Relaxed structures: Cd5STe4

One point defect at a time was put into Cd5STe4: Cd vacancy (site 2 of 5); Cd vacancy (site 4 of 5); S interstitial. The perfect cell has 30 atoms. Its lattice was held, and the atoms relaxed.

A neutral Cd vacancy (site 2 of 5) in Cd5STe4 (Cm), 30-atom cell, spin-polarized, relaxed in r2SCAN (VASP):
29
Lattice="-6.8165 3.9355 0 6.8165 3.9355 0 -2.2722 -1.3118 -18.5556" pbc="T T T"
Te -2.289 1.302 -17.828
Te 2.274 1.332 -17.836
Te 0.019 5.239 -17.836
Cd -2.275 1.31 -15.011
Cd 2.274 1.321 -15.022
Cd 0.009 5.245 -15.022
Te -6.811 3.934 -13.967
Te -2.271 3.94 -13.967
Te 2.271 3.935 -13.949
Cd -6.809 3.933 -11.122
Cd -2.271 3.943 -11.122
Cd 2.268 3.933 -11.104
Te -4.534 2.621 -10.089
Te -0.013 2.616 -10.09
Te 4.547 2.634 -10.089
Cd -4.435 2.562 -7.212
Cd -0.108 2.562 -7.213
Cd 4.545 2.75 -7.212
Te 2.272 1.312 -6.335
Te 0 5.247 -6.335
Te -2.273 1.311 -5.971
Cd -4.547 5.242 -3.39
Cd -0.006 5.248 -3.39
S -6.592 3.802 -2.868
S 2.028 3.795 -2.863
S -2.276 4.197 -2.868
Cd 0.005 0.003 -0.42
Cd -2.268 3.938 -0.42
Cd 2.272 3.936 -0.418

A neutral Cd vacancy (site 2 of 5) in Cd5STe4 (Cm), 30-atom cell, spin-polarized, relaxed in PBE (VASP):
29
Lattice="-6.8806 3.9725 0 6.8806 3.9725 0 -2.2935 -1.3242 -18.7189" pbc="T T T"
Te -2.318 1.31 -17.983
Te 2.296 1.352 -17.989
Te 0.025 5.285 -17.989
Cd 2.296 1.334 -15.152
Cd 0.01 5.294 -15.152
Cd -2.298 1.322 -15.142
Te -6.876 3.972 -14.096
Te -2.292 3.977 -14.096
Te 2.293 3.972 -14.074
Cd -6.875 3.972 -11.225
Cd -2.291 3.978 -11.225
Cd 2.292 3.972 -11.203
Te -4.578 2.648 -10.186
Te -0.01 2.642 -10.187
Te 4.592 2.657 -10.186
Cd -4.484 2.591 -7.284
Cd -0.102 2.589 -7.283
Cd 4.589 2.766 -7.284
Te 2.293 1.325 -6.385
Te 0 5.296 -6.385
Te -2.295 1.323 -6.059
Cd -4.59 5.29 -3.413
Cd -0.007 5.297 -3.413
S -6.647 3.832 -2.88
S 2.037 3.824 -2.873
S -2.298 4.245 -2.88
Cd -6.868 3.969 -0.415
Cd -2.29 3.985 -0.415
Cd 2.285 3.968 -0.411

A neutral Cd vacancy (site 4 of 5) in Cd5STe4 (Cm), 30-atom cell, spin-polarized, relaxed in r2SCAN (VASP):
29
Lattice="-6.8165 3.9355 0 6.8165 3.9355 0 -2.2722 -1.3118 -18.5556" pbc="T T T"
Te -2.277 1.311 -17.77
Te -4.547 5.243 -17.77
Te -0.002 5.246 -17.767
Cd -2.277 1.412 -14.907
Cd -4.46 5.193 -14.907
Cd -0.089 5.196 -14.903
Te -0.006 -0.001 -13.921
Te 2.268 3.931 -13.921
Te -2.277 3.933 -13.704
Cd 0.002 0.006 -11
Cd 2.278 3.935 -11
Te -4.342 2.741 -10.221
Te -0.201 2.745 -10.219
Te -2.268 6.325 -10.219
Cd -4.544 2.624 -7.428
Cd 0.012 2.622 -7.43
Cd 4.549 2.635 -7.43
Te -2.268 1.314 -6.332
Te 2.277 1.315 -6.332
Te 0.004 5.25 -6.332
Cd -2.273 1.306 -3.487
Cd 2.267 1.314 -3.487
Cd 0.004 5.25 -3.487
S -0.001 0 -2.825
S -2.273 3.935 -2.835
S 2.272 3.935 -2.825
Cd -6.818 3.93 -0.27
Cd -2.272 3.936 -0.279
Cd 2.267 3.937 -0.27

A neutral Cd vacancy (site 4 of 5) in Cd5STe4 (Cm), 30-atom cell, spin-polarized, relaxed in PBE (VASP):
29
Lattice="-6.8806 3.9725 0 6.8806 3.9725 0 -2.2935 -1.3242 -18.7189" pbc="T T T"
Te -2.298 1.324 -17.921
Te -4.589 5.293 -17.921
Te -0.002 5.296 -17.919
Cd -2.296 1.426 -15.033
Cd -4.501 5.244 -15.033
Cd -0.087 5.246 -15.03
Te -0.003 0 -14.039
Te 2.292 3.97 -14.039
Te -2.296 3.971 -13.822
Cd 0.005 0.006 -11.09
Cd 2.301 3.974 -11.09
Te -4.375 2.771 -10.312
Te -0.205 2.773 -10.311
Te -2.288 6.381 -10.311
Cd -4.59 2.647 -7.499
Cd 0.012 2.645 -7.5
Cd 4.59 2.66 -7.5
Te -2.29 1.327 -6.396
Te -4.583 5.298 -6.396
Te 0.002 5.298 -6.397
Cd -2.298 1.317 -3.529
Cd 2.285 1.324 -3.529
Cd 0.001 5.297 -3.529
S -2.297 3.97 -2.854
S -0.003 -0.001 -2.845
S 2.291 3.97 -2.845
Cd -6.882 3.968 -0.271
Cd -2.293 3.973 -0.279
Cd 2.288 3.973 -0.271

A neutral S interstitial in Cd5STe4 (Cm), 30-atom cell, relaxed in r2SCAN (VASP):
31
Lattice="-6.8165 3.9355 0 6.8165 3.9355 0 -2.2722 -1.3118 -18.5556" pbc="T T T"
Cd -2.366 -1.177 -18.482
Te -6.794 1.432 -17.925
Te -2.279 1.487 -17.721
Te 2.175 1.375 -17.625
Cd 0.046 5.308 -15.105
Cd -2.244 1.418 -14.903
Cd 2.269 1.363 -14.818
Te -0.007 0.011 -13.965
Te -2.2 4.044 -13.957
Te 2.282 4.031 -13.973
Cd -6.719 3.934 -11.162
Cd 2.339 4 -11.154
Cd -2.165 3.989 -11.138
Te 0.093 2.626 -10.193
Te 4.621 2.685 -10.177
Te -4.433 2.673 -10.145
Cd 0.157 2.56 -7.384
Cd -2.11 6.608 -7.372
Cd -4.342 2.621 -7.319
Te 0.153 5.202 -6.498
Te -4.34 5.273 -6.395
Te -2.101 1.318 -6.257
Cd 0.197 4.999 -3.704
Cd -4.115 5.453 -3.566
Cd -2.467 1.574 -3.46
S -5.998 3.64 -3.511
S 2.329 3.923 -2.796
S -2.065 4.054 -2.835
S 5.943 3.846 -2.334
Cd 2.274 4.007 -0.252
Cd -2.218 4.11 -0.294

A neutral S interstitial in Cd5STe4 (Cm), 30-atom cell, relaxed in PBE (VASP):
31
Lattice="-6.8806 3.9725 0 6.8806 3.9725 0 -2.2935 -1.3242 -18.7189" pbc="T T T"
Cd -2.363 -1.176 -18.636
Te -6.847 1.442 -18.056
Te -2.287 1.508 -17.865
Te 2.216 1.391 -17.803
Cd 0.048 5.362 -15.209
Cd -2.263 1.438 -15.023
Cd 2.291 1.381 -14.974
Te 0 0.022 -14.086
Te -2.228 4.088 -14.077
Te 2.31 4.065 -14.095
Cd -6.788 3.977 -11.258
Cd 2.362 4.032 -11.252
Cd -2.194 4.029 -11.234
Te 0.088 2.656 -10.285
Te 4.664 2.71 -10.262
Te -4.482 2.695 -10.241
Cd 0.141 2.597 -7.453
Cd -4.402 2.645 -7.393
Cd -2.152 6.663 -7.43
Te -4.406 5.319 -6.454
Te 0.14 5.255 -6.548
Te -2.138 1.334 -6.33
Cd 0.219 5.023 -3.732
S -6.084 3.667 -3.577
Cd -4.159 5.48 -3.602
Cd -2.465 1.585 -3.502
S -2.081 4.091 -2.853
S 2.369 3.947 -2.821
S 6.016 3.904 -2.345
Cd 2.303 4.048 -0.256
Cd -2.232 4.135 -0.289
